Monoclinic Co2Ni3Pt3Al4 from first principles

This crystal was built from CoNi3Al2 (Cm; itself made from Al by substitution) by making a 1 + 1 superlattice of Ni and Pt (010) planes (on the ordered crystal's own axes).

How was it computed?
Structure relaxed by PBEsol in the program VASP. Also run on that structure: r2SCAN (VASP). Relaxed separately: the machine-learned potential PET-OMat-S.

Computing times, on virtual CPUs of a shared Intel Xeon server
Method | k-points | One run
PBEsol (VASP) | 11×6×3 | not given
r2SCAN (VASP) | 11×6×3 | not given
OFR2 (VASP) | 11×6×3 | not given
PET-OMat-S | n/a | under 1 s on 1 CPU
PBEsol+DMFT (w2dynamics) | 12×6×4 | 23 min on 16 CPUs
One run is the wall time to compute the 12-atom cell from scratch, at fixed geometry with those k-points, plus any analysis of its bands, orbitals and charges, which differs between methods. DMFT's k-points and times are for primitive cells, which can have fewer atoms, and one run covers its bands and all the iterations of its loop.

The spins were started parallel, and another order may lie lower.

Where are the atoms?
data_Co2Ni3Pt3Al4
_symmetry_space_group_name_H-M 'Pm'
_symmetry_Int_Tables_number 6
_cell_length_a 5.326
_cell_length_b 2.759
_cell_length_c 10.531
_cell_angle_alpha 90
_cell_angle_beta 102.47
_cell_angle_gamma 90
loop_
_atom_site_label
_atom_site_fract_x
_atom_site_fract_y
_atom_site_fract_z
Al1 0.4692 0 0.9778
Al2 0.4748 0.5 0.5053
Al3 0.8519 0 0.6815
Al4 0.8387 0.5 0.169
Co1 0.3544 0 0.671
Co2 0.3628 0.5 0.1561
Pt1 0.9837 0 0.9967
Ni1 0.004 0.5 0.5239
Pt2 0.1659 0 0.3312
Ni2 0.1696 0.5 0.8187
Pt3 0.6716 0 0.3442
Ni3 0.6535 0.5 0.8245

What does the calculation predict?
Property | Method and value
Formation energy (eV/atom) | PBEsol gives −0.472, PET-OMat-S gives −0.473
Spin moment per atom (μB) | PBEsol gives 0.16, r2SCAN gives 0.32
Volume per atom (Å³) | PBEsol gives 12.59, PET-OMat-S gives 13.04
Bulk modulus (GPa) | PET-OMat-S gives 169

It has no band gap in PBEsol, and the states at the Fermi level are mainly Co d and Ni d. Dynamical mean-field theory (PBEsol+DMFT in w2dynamics; U = 7.3 eV and J = 0.88 eV on Co d; U = 8.5 eV and J = 0.93 eV on Ni d) describes the paramagnet at 600 K. Such results depend on U and J. The paramagnet is a Fermi liquid. It has a mass enhancement of 1.6 and no large unscreened d moment.

What is known of its stability?
At 0 K, PET-OMat-S finds no imaginary vibration in a supercell of 48 atoms.